Relaxed structures: Hg2ZnS3

Films of Hg2ZnS3 with (010) faces were cut to different thicknesses. Each has the bulk's composition, and bare surfaces. Indices refer to the conventional cell of the ordered crystal (Cmc21). The in-plane lattice was held at the bulk's, and all atoms relaxed.

Hg2ZnS3 (Cmc21), relaxed in PBEsol:
{"group": "Cmc2_1", "cell": {"a": 12.063, "b": 6.977, "c": 6.574}, "sites": [["Hg", "8b", 0.1623, 0.1711, 0.4997], ["S", "4a", 0, 0.357, 0.6466], ["S", "8b", 0.1562, 0.1769, 0.1128], ["Zn", "4a", 0, 0.3394, 0.0012]]}

Hg2ZnS3 (Cmc21), relaxed in r2SCAN:
{"group": "Cmc2_1", "cell": {"a": 12.163, "b": 7.034, "c": 6.626}, "sites": [["Hg", "8b", 0.1621, 0.1713, 0.4997], ["S", "4a", 0, 0.358, 0.6475], ["S", "8b", 0.1558, 0.1773, 0.1122], ["Zn", "4a", 0, 0.3396, 0.0014]]}

The (010) surface of Hg2ZnS3 (Cmc21), 3.5 Å film, relaxed in HSE06:
12
Lattice="12.1892 0 0 0 6.6375 0 0 0 14.4937" pbc="T T F"
S 1.918 0.91 6.43
S 10.271 0.91 6.43
S 6.095 1.127 6.457
Zn 0 6.487 7.061
Hg 4.066 6.476 7.078
Hg 8.123 6.476 7.078
Hg 2.029 3.158 7.415
Zn 6.095 3.168 7.432
Hg 10.161 3.158 7.415
S 0 4.446 8.037
S 4.176 4.229 8.064
S 8.013 4.229 8.064

The (010) surface of Hg2ZnS3 (Cmc21), 3.5 Å film, relaxed in PBEsol:
12
Lattice="12.0625 0 0 0 6.5743 0 0 0 14.4937" pbc="T T F"
S 1.889 0.899 6.401
S 10.173 0.899 6.401
S 6.031 1.129 6.442
Zn 0 6.423 7.057
Hg 4.02 6.412 7.08
Hg 8.042 6.412 7.08
Hg 2.011 3.125 7.414
Zn 6.031 3.135 7.436
Hg 10.052 3.125 7.414
S 4.142 4.187 8.093
S 7.92 4.187 8.093
S 0 4.416 8.052

The (010) surface of Hg2ZnS3 (Cmc21), 3.5 Å film, relaxed in r2SCAN:
12
Lattice="12.1632 0 0 0 6.6263 0 0 0 14.4937" pbc="T T F"
S 1.905 0.899 6.404
S 10.258 0.899 6.404
S 6.082 1.148 6.46
Zn 0 6.479 7.046
Hg 4.059 6.462 7.092
Hg 8.105 6.462 7.092
Hg 2.023 3.149 7.402
Hg 10.14 3.149 7.402
Zn 6.082 3.166 7.448
S 0 4.461 8.034
S 4.177 4.212 8.089
S 7.987 4.212 8.089

The (010) surface of Hg2ZnS3 (Cmc21), 7.0 Å film, relaxed in HSE06:
24
Lattice="12.1892 0 0 0 6.6375 0 0 0 17.9824" pbc="T T F"
S 6.095 1.118 6.276
S 1.82 0.797 6.459
S 10.37 0.797 6.459
Hg 4.062 0.026 7.178
Hg 8.127 0.026 7.178
Hg 2.121 3.052 7.293
Zn 6.095 3.125 7.295
Hg 10.068 3.052 7.293
Zn 0 0.085 7.757
S 4.193 4.232 7.938
S 7.996 4.232 7.938
S 0 4.32 8.009
S 4.193 0.913 10.044
S 7.996 0.913 10.044
S 0 1.001 9.973
Zn 0 3.404 10.226
Hg 2.121 6.371 10.689
Zn 6.095 6.444 10.687
Hg 10.068 6.371 10.689
Hg 4.062 3.345 10.805
Hg 8.127 3.345 10.805
S 1.82 4.115 11.523
S 10.37 4.115 11.523
S 6.095 4.437 11.707

The (010) surface of Hg2ZnS3 (Cmc21), 7.0 Å film, relaxed in PBEsol:
24
Lattice="12.0625 0 0 0 6.5743 0 0 0 17.9824" pbc="T T F"
S 6.031 1.094 6.308
S 1.799 0.759 6.481
S 10.264 0.759 6.481
Hg 2.073 3.004 7.328
Hg 9.989 3.004 7.328
Zn 6.031 3.067 7.334
Hg 4.024 0.09 7.35
Hg 8.038 0.09 7.35
Zn 0 0.105 7.78
S 4.153 4.174 7.967
S 7.909 4.174 7.967
S 0 4.305 8.025
S 4.153 0.887 10.016
S 7.909 0.887 10.016
S 0 1.018 9.958
Zn 0 3.393 10.202
Hg 4.024 3.377 10.632
Hg 8.038 3.377 10.632
Zn 6.031 6.354 10.648
Hg 2.073 6.291 10.655
Hg 9.989 6.291 10.655
S 1.799 4.046 11.502
S 10.264 4.046 11.502
S 6.031 4.381 11.675

The (010) surface of Hg2ZnS3 (Cmc21), 7.0 Å film, relaxed in r2SCAN:
24
Lattice="12.1632 0 0 0 6.6263 0 0 0 17.9824" pbc="T T F"
S 6.082 1.145 6.27
S 1.794 0.777 6.466
S 10.369 0.777 6.466
Hg 4.054 0.049 7.198
Hg 8.109 0.049 7.198
Hg 2.131 3.024 7.326
Hg 10.032 3.024 7.326
Zn 6.082 3.114 7.332
Zn 0 0.082 7.784
S 4.2 4.227 7.966
S 7.963 4.227 7.966
S 0 4.326 8.018
S 4.2 0.913 10.017
S 7.963 0.913 10.017
S 0 1.013 9.964
Zn 0 3.395 10.198
Hg 2.131 6.337 10.656
Hg 10.032 6.337 10.656
Zn 6.082 6.427 10.651
Hg 4.054 3.362 10.785
Hg 8.109 3.362 10.785
S 1.794 4.09 11.517
S 10.369 4.09 11.517
S 6.082 4.458 11.712

The (010) surface of Hg2ZnS3 (Cmc21), 10.5 Å film, relaxed in HSE06:
36
Lattice="12.1892 0 0 0 6.6375 0 0 0 21.4711" pbc="T T F"
S 6.095 1.013 6.313
S 1.854 0.724 6.487
S 10.335 0.724 6.487
Hg 2.027 3.016 7.229
Hg 10.162 3.016 7.229
Zn 6.095 3.063 7.204
Hg 4.076 0.108 7.46
Hg 8.113 0.108 7.46
Zn 0 0.087 7.755
S 4.177 4.162 7.821
S 8.013 4.162 7.821
S 0 4.324 8.012
S 0 1.035 9.951
S 4.195 0.816 10.084
S 7.994 0.816 10.084
Zn 0 3.415 10.224
Hg 4.067 3.351 10.357
Hg 8.123 3.351 10.357
Hg 2.028 0.032 11.114
Hg 10.161 0.032 11.114
Zn 6.095 0.096 11.247
S 1.899 4.135 11.387
S 10.29 4.135 11.387
S 6.095 4.354 11.52
S 6.095 1.005 13.459
S 1.918 0.843 13.651
S 10.271 0.843 13.651
Zn 6.095 3.406 13.716
Hg 2.019 3.427 14.011
Hg 10.17 3.427 14.011
Hg 4.067 6.335 14.243
Hg 8.122 6.335 14.243
Zn 0 6.382 14.267
S 4.24 4.043 14.984
S 7.949 4.043 14.984
S 0 4.331 15.158

The (010) surface of Hg2ZnS3 (Cmc21), 10.5 Å film, relaxed in PBEsol:
36
Lattice="12.0625 0 0 0 6.5743 0 0 0 21.4711" pbc="T T F"
S 6.031 0.998 6.339
S 1.826 0.695 6.519
S 10.237 0.695 6.519
Zn 6.031 3.017 7.25
Hg 2.004 2.97 7.291
Hg 10.059 2.97 7.291
Hg 4.034 0.144 7.549
Hg 8.029 0.144 7.549
Zn 0 0.09 7.796
S 4.143 4.133 7.837
S 7.919 4.133 7.837
S 0 4.299 8.053
S 0 1.031 9.952
S 4.154 0.795 10.104
S 7.908 0.795 10.104
Zn 0 3.374 10.218
Hg 4.039 3.327 10.32
Hg 8.024 3.327 10.32
Hg 1.993 0.04 11.151
Hg 10.07 0.04 11.151
Zn 6.031 0.087 11.253
S 1.877 4.082 11.368
S 10.186 4.082 11.368
S 6.031 4.318 11.519
S 6.031 1.012 13.418
S 1.888 0.846 13.634
S 10.174 0.846 13.634
Zn 6.031 3.378 13.676
Hg 1.997 3.431 13.923
Hg 10.065 3.431 13.923
Zn 0 6.304 14.222
Hg 4.028 6.257 14.18
Hg 8.035 6.257 14.18
S 4.205 3.982 14.952
S 7.857 3.982 14.952
S 0 4.285 15.132

The (010) surface of Hg2ZnS3 (Cmc21), 10.5 Å film, relaxed in r2SCAN:
36
Lattice="12.1632 0 0 0 6.6263 0 0 0 21.4711" pbc="T T F"
S 6.082 1.043 6.295
S 1.83 0.711 6.485
S 10.333 0.711 6.485
Zn 6.082 3.057 7.239
Hg 2.038 2.996 7.266
Hg 10.126 2.996 7.266
Hg 4.068 0.12 7.447
Hg 8.095 0.12 7.447
Zn 0 0.082 7.766
S 4.184 4.163 7.841
S 7.979 4.163 7.841
S 0 4.334 8.034
S 0 1.052 9.928
S 4.206 0.803 10.08
S 7.957 0.803 10.08
Zn 0 3.41 10.213
Hg 4.057 3.333 10.386
Hg 8.106 3.333 10.386
Hg 2.024 0.02 11.085
Hg 10.139 0.02 11.085
Zn 6.082 0.097 11.258
S 1.875 4.116 11.391
S 10.288 4.116 11.391
S 6.082 4.365 11.543
S 6.082 1.021 13.437
S 1.897 0.849 13.63
S 10.266 0.849 13.63
Zn 6.082 3.395 13.705
Hg 2.014 3.433 14.024
Hg 10.15 3.433 14.024
Hg 4.044 6.309 14.205
Hg 8.119 6.309 14.205
Zn 0 6.37 14.233
S 4.252 4.024 14.987
S 7.911 4.024 14.987
S 0 4.356 15.176
